Crystal record: NbW3S6Se2 (P-3m1)

This crystal was derived from NbSn3S6Se2 (P-3m1; itself made from SnS2 by substitution) by replacing Sn by W.

How was it computed?
We optimised the atoms and lattice with plane-wave rev-vdW-DF2 in VASP, keeping the symmetry.

Computing times, on virtual CPUs of a shared server
Method | k-points | One run
rev-vdW-DF2 (VASP) | 11×11×2 | 3.9 min on 16 CPUs
r2SCAN (VASP) | 11×11×2 | 36 min on 2 CPUs
One run is the wall time to compute the 12-atom cell from scratch, at fixed geometry with those k-points, plus any analysis of its bands, orbitals and charges, which differs between methods.

A machine-learned potential finds that this structure, once disturbed, distorts and gains at least 99 meV per atom. The density of states is a broadened average over interpolated bands, and can be 20% or more from the value at the Fermi level itself. The formation energy's elemental references include the S8 molecule.

What does the calculation predict?
Formation energy (eV/atom): rev-vdW-DF2 gives −0.706
Volume per atom (Å³): rev-vdW-DF2 gives 18.73
Density of states within 0.4 eV of E_F (states/eV per atom): rev-vdW-DF2 gives 0.43

It has no band gap in rev-vdW-DF2, and the states at the Fermi level are mainly W d and S p.

Where are the atoms?
The crystal is trigonal (P-3m1). Its primitive cell in POSCAR format:
NbW3S6Se2
1.0
3.2677 0 0
-1.6339 2.8299 0
0 0 24.3045
S Se Nb W
6 2 1 3
Direct
0.3333 0.6667 0.8059
0.6667 0.3333 0.1941
0.3333 0.6667 0.3209
0.6667 0.3333 0.4347
0.3333 0.6667 0.5653
0.6667 0.3333 0.6791
0.6667 0.3333 0.9289
0.3333 0.6667 0.0711
0 0 0.5
0 0 0.7424
0 0 0
0 0 0.2576